Relaxed structures: Pt2Al3

Films of Pt2Al3 with (0001) faces were cut to different thicknesses. Each has the bulk's composition, and bare surfaces. The in-plane lattice was held at the bulk's, and all atoms relaxed.

The (0001) surface of Pt2Al3 (P-3m1), 5.2 Å film, relaxed in PBE (GPAW):
5
Lattice="4.2429 0 0 -2.1215 3.6745 0 0 0 16.6992" pbc="T T F"
Al 0 2.45 6.658
Pt 2.121 1.225 7.371
Al 0 0 8.35
Pt 0 2.45 9.328
Al 2.121 1.225 10.041

The (0001) surface of Pt2Al3 (P-3m1), 10.5 Å film, relaxed in PBE (GPAW):
10
Lattice="4.2429 0 0 -2.1215 3.6745 0 0 0 21.9363" pbc="T T F"
Al 0 2.45 6.595
Pt 2.121 1.225 7.43
Al 0 0 8.283
Pt 0 2.45 9.264
Al 2.121 1.225 10.154
Al 0 2.45 11.782
Pt 2.121 1.225 12.673
Al 0 0 13.653
Pt 0 2.45 14.507
Al 2.121 1.225 15.341

The (0001) surface of Pt2Al3 (P-3m1), 15.7 Å film, relaxed in PBE (GPAW):
15
Lattice="4.2429 0 0 -2.1215 3.6745 0 0 0 27.1734" pbc="T T F"
Al 0 2.45 6.575
Pt 2.121 1.225 7.416
Al 0 0 8.262
Pt 0 2.45 9.248
Al 2.121 1.225 10.16
Al 0 2.45 11.737
Pt 2.121 1.225 12.715
Al 0 0 13.587
Pt 0 2.45 14.459
Al 2.121 1.225 15.436
Al 0 2.45 17.014
Pt 2.121 1.225 17.925
Al 0 0 18.912
Pt 0 2.45 19.758
Al 2.121 1.225 20.599
